Relaxed structures: Li2TiF6

Biaxial strain was applied to Li2TiF6 in the (001) plane. Positive strain is tensile. The atoms and the rest of the lattice relaxed, so that the only stress is the imposed one.

Li2TiF6 (P42/mnm), -1.5% biaxial strain in the (001) plane, relaxed in PBEsol (Quantum ESPRESSO):
{"group": "P4_2/mnm", "cell": {"a": 4.572, "c": 8.995}, "sites": [["F", "4f", 0.2108, 0.7892, 0.5], ["F", "8j", 0.1953, 0.8047, 0.1536], ["Li", "4e", 0, 0, 0.3373], ["Ti", "2a", 0, 0, 0]]}

Li2TiF6 (P42/mnm), -3% biaxial strain in the (001) plane, relaxed in PBEsol (Quantum ESPRESSO):
{"group": "P4_2/mnm", "cell": {"a": 4.502, "c": 9.082}, "sites": [["F", "4f", 0.2079, 0.7921, 0.5], ["F", "8j", 0.1965, 0.8035, 0.1534], ["Li", "4e", 0, 0, 0.3357], ["Ti", "2a", 0, 0, 0]]}

Li2TiF6 (P42/mnm), -4.5% biaxial strain in the (001) plane, relaxed in PBEsol (Quantum ESPRESSO):
{"group": "P4_2/mnm", "cell": {"a": 4.433, "c": 9.179}, "sites": [["F", "4f", 0.205, 0.795, 0.5], ["F", "8j", 0.1975, 0.8025, 0.1532], ["Li", "4e", 0, 0, 0.3338], ["Ti", "2a", 0, 0, 0]]}

Li2TiF6 (P42/mnm), -4.5% biaxial strain in the (001) plane, other dimensions held, relaxed in PBEsol (Quantum ESPRESSO):
{"group": "P4_2/mnm", "cell": {"a": 4.433, "c": 8.921}, "sites": [["F", "4f", 0.205, 0.795, 0.5], ["F", "8j", 0.1981, 0.8019, 0.1561], ["Li", "4e", 0, 0, 0.3344], ["Ti", "2a", 0, 0, 0]]}
